Computed properties of Al8Sb3As3Bi2 (Fmm2)

This crystal was modelled from Ga4Sb3Bi (P-4m2; itself made from GaSb by substitution) by replacing Ga by Al, then replacing 50% of the Sb by As in an ordered pattern.

We optimised the atoms and lattice with plane-wave PBE in VASP, keeping the symmetry. We then ran the hybrid HSE06@PBE (GPAW) on the result. For comparison we relaxed it with the machine-learned potential PET-OMAD-S.

Computing times, on virtual CPUs of a shared server
Method | k-points | One run
PBE (VASP) | 4×4×4 | not given
mBJ (VASP) | 4×4×4 | not given
HSE06@PBE (GPAW) | 2×2×2 | 5.4 min on 4 CPUs
PET-OMAD-S | n/a | under 1 s on 1 CPU
One run is the wall time to compute the 16-atom cell from scratch, at fixed geometry with those k-points, plus any analysis of its bands, orbitals and charges, which differs between methods.

Spin-orbit coupling is left out of the properties listed below, though the crystal holds Bi.

Orthorhombic, Fmm2 (No. 42), with a = 8.608 Å, b = 8.609 Å, c = 24.382 Å
Al 8c (0, 0.263, 0.0664), 8d (0.255, 0, 0.4291), 8c (0, 0.245, 0.3174), 8d (0.262, 0, 0.1872)
As 4a (0, 0, 0.8713), 4a (0, 0, 0.3751), 4a (0, 0, 0.6271)
Sb 8b (1/4, 1/4, 0.2523), 4a (0, 0, 0.1265)
Bi 8b (1/4, 1/4, 0.4977)

Band gap (eV): PBE gives 0.49, HSE06@PBE gives 1.09
Formation energy (eV/atom): PBE gives −0.192, PET-OMAD-S gives −0.146
Volume per atom (Å³): PBE gives 28.23, PET-OMAD-S gives 27.26
Bulk modulus (GPa): PET-OMAD-S gives 53
Harmonic-mean electron mass (m_e): PBE gives 0.057
Harmonic-mean hole mass (m_e): PBE gives 0.12

In PBE the gap is direct in this ordered cell; the valence edge is mainly Bi p and Sb p; the conduction edge is mainly Al s and As s.

At 0 K, PET-OMAD-S finds no imaginary vibration in a supercell of 64 atoms. Its PBE energy of mixing from Al4Sb3Bi and Al4As3Bi in the P-4m2 structure is +16 meV/atom.